Relaxed structures: Hf4NbN5

In Hf4NbN5, every Hf atom was replaced by Ti or Zr. Each began in the structure of Hf4NbN5, and the atoms and the lattice relaxed within its symmetry.

Hf4NbN5 (R-3m), relaxed in rev-vdW-DF2 (CP2K):
{"group": "R-3m", "cell": {"a": 3.182, "c": 38.906}, "sites": [["Hf", "6c", 0, 0, 0.1999], ["Hf", "6c", 0, 0, 0.3986], ["N", "3b", 0, 0, 0.5], ["N", "6c", 0, 0, 0.0992], ["N", "6c", 0, 0, 0.2991], ["Nb", "3a", 0, 0, 0]]}

Ti4NbN5 (R-3m), relaxed in r2SCAN (VASP):
{"group": "R-3m", "cell": {"a": 3.013, "c": 37.267}, "sites": [["N", "3b", 0, 0, 0.5], ["N", "6c", 0, 0, 0.1011], ["N", "6c", 0, 0, 0.2968], ["Nb", "3a", 0, 0, 0], ["Ti", "6c", 0, 0, 0.1993], ["Ti", "6c", 0, 0, 0.4015]]}

Ti4NbN5 (R-3m), relaxed in rev-vdW-DF2 (CP2K):
{"group": "R-3m", "cell": {"a": 3.015, "c": 37.265}, "sites": [["N", "3b", 0, 0, 0.5], ["N", "6c", 0, 0, 0.1012], ["N", "6c", 0, 0, 0.2966], ["Nb", "3a", 0, 0, 0], ["Ti", "6c", 0, 0, 0.1993], ["Ti", "6c", 0, 0, 0.4018]]}

Zr4NbN5 (R-3m), relaxed in rev-vdW-DF2 (CP2K):
{"group": "R-3m", "cell": {"a": 3.23, "c": 39.441}, "sites": [["N", "3b", 0, 0, 0.5], ["N", "6c", 0, 0, 0.0987], ["N", "6c", 0, 0, 0.3014], ["Nb", "3a", 0, 0, 0], ["Zr", "6c", 0, 0, 0.2004], ["Zr", "6c", 0, 0, 0.3982]]}

Ti4NbN5 (R-3m), held on the lattice of Hf4NbN5, relaxed in r2SCAN (VASP):
{"group": "R-3m", "cell": {"a": 3.181, "c": 38.849}, "sites": [["N", "3b", 0, 0, 0.5], ["N", "6c", 0, 0, 0.1007], ["N", "6c", 0, 0, 0.2978], ["Nb", "3a", 0, 0, 0], ["Ti", "6c", 0, 0, 0.1993], ["Ti", "6c", 0, 0, 0.4008]]}

Ti4NbN5 (R-3m), held on the lattice of Hf4NbN5, relaxed in PBEsol (VASP):
{"group": "R-3m", "cell": {"a": 3.162, "c": 38.654}, "sites": [["N", "3b", 0, 0, 0.5], ["N", "6c", 0, 0, 0.1006], ["N", "6c", 0, 0, 0.2981], ["Nb", "3a", 0, 0, 0], ["Ti", "6c", 0, 0, 0.1994], ["Ti", "6c", 0, 0, 0.4009]]}

Ti4NbN5 (R-3m), held on the lattice of Hf4NbN5, relaxed in rev-vdW-DF2 (CP2K):
{"group": "R-3m", "cell": {"a": 3.182, "c": 38.903}, "sites": [["N", "3b", 0, 0, 0.5], ["N", "6c", 0, 0, 0.1007], ["N", "6c", 0, 0, 0.2976], ["Nb", "3a", 0, 0, 0], ["Ti", "6c", 0, 0, 0.1993], ["Ti", "6c", 0, 0, 0.4011]]}
